Computed properties of PtRuCu2Al6 (P3m1)

This crystal was modelled from PtNiCu2Al6 (P3m1; itself made from Cu2Al3 by substitution) by replacing Ni by Ru.

The geometry is from r2SCAN (VASP, 500 eV cutoff) under symmetry constraints. Values from PBEsol (GPAW), the machine-learned potential MACE-MPA-0 and GAM (VASP) follow a separate relaxation.

Computing times, on virtual CPUs of a shared Intel Xeon server
Method | k-points | One run
r2SCAN (VASP) | 9×9×3 | not given
r2SCAN (GPAW) | 9×9×3 | 2 min on 8 CPUs
PBEsol (GPAW) | 9×9×3 | 2.3 min on 2 CPUs
GAM (VASP) | 9×9×3 | not given
MACE-MPA-0 | n/a | under 1 s on 1 CPU
One run is the wall time to compute the 10-atom cell from scratch, at fixed geometry with those k-points, plus any analysis of its bands, orbitals and charges, which differs between methods.

GAM is a nonseparable gradient functional of the Minnesota family, made for molecules, including those with transition metals. The density of states is a broadened average over interpolated bands, and can be 20% or more from the value at the Fermi level itself.

data_PtRuCu2Al6
_symmetry_space_group_name_H-M 'P3m1'
_symmetry_Int_Tables_number 156
_cell_length_a 4.17
_cell_length_b 4.17
_cell_length_c 10.128
_cell_angle_alpha 90
_cell_angle_beta 90
_cell_angle_gamma 120
loop_
_atom_site_label
_atom_site_fract_x
_atom_site_fract_y
_atom_site_fract_z
Al1 0.6667 0.3333 0.0232
Al2 0 0 0.1732
Al3 0.3333 0.6667 0.3142
Al4 0.6667 0.3333 0.506
Al5 0 0 0.677
Al6 0.3333 0.6667 0.8237
Ru1 0.3333 0.6667 0.0693
Cu1 0 0 0.4222
Cu2 0 0 0.9191
Pt1 0.3333 0.6667 0.5722

Property | r2SCAN | PBEsol | MACE-MPA-0 | GAM
Formation energy (eV/atom) | −0.583 | −0.509 | −0.531 | −0.140
Volume per atom (Å³) | 15.25 | 15.26 | 15.46 | 15.50
Bulk modulus (GPa) | n/a | n/a | 130 | n/a
Density of states at E_F (states/eV per atom) | 0.24 | 0.26 | n/a | 0.28

It has no band gap in r2SCAN.

At 0 K, MACE-MPA-0 finds no imaginary vibration in a supercell of 40 atoms.